Monoclinic CaYO2Cl from first principles

The starting structure is a calculated one from the Open Quantum Materials Database.

How was it computed?
Structure relaxed by HSE06 in our DFT code. Relaxed separately: r2SCAN (our DFT code), the machine-learned potential SevenNet-l3i5 and r2SCAN+D3(BJ)-ATM (our DFT code).

Computing times, on virtual CPUs of a shared Intel Xeon server
Method | k-points | One run
HSE06 (our DFT code) | 7×7×4 | 2.2 min on 4 CPUs
r2SCAN (our DFT code) | 7×7×4 | 2 min on 1 CPU
r2SCAN+D3(BJ)-ATM (our DFT code) | 7×7×4 | 70 s on 1 CPU
TM (VASP) | 7×7×4 | not given
HISS (our DFT code) | 4×4×2 | 2.4 min on 1 CPU
SevenNet-l3i5 | n/a | under 1 s on 1 CPU
One run is the wall time to compute the 10-atom cell from scratch, at fixed geometry with those k-points, plus any analysis of its bands, orbitals and charges, which differs between methods.

What does the calculation predict?
Property | HSE06 | r2SCAN | SevenNet-l3i5 | r2SCAN+D3(BJ)-ATM
Band gap (eV) | 5.55 | 4.68 | n/a | 4.71
Formation energy (eV/atom) | −3.224 | −3.389 | −3.083 | −3.433
Volume per atom (Å³) | 18.98 | 18.90 | 19.46 | 18.69
Harmonic-mean electron mass (m_e) | n/a | 0.458 | n/a | 0.458
Highest TO phonon at Γ (cm⁻¹) | n/a | n/a | 524 | n/a

In HSE06 the gap is direct.

What is known of its stability?
At 0 K, PBEsol in our DFT code finds no imaginary vibration at the zone centre, though SevenNet-l3i5 finds almost no stiffness against one strain.

Where are the atoms?
The crystal is monoclinic, C2/m (No. 12), with a = 12.122 Å, b = 3.979 Å, c = 7.951 Å, β = 98.2°. Its sites are O 4i (0.1810, 0, 0.061), 4i (0.5387, 0, 0.181); Cl 4i (0.1489, 0, 0.646); Ca 4i (0.0975, 0, 0.294); Y 4i (0.3665, 0, 0.046). Ca has 1 Cl at 2.78 and 3 O at 2.23 to 2.26 Å; Y has 5 O at 2.21 to 2.27 Å.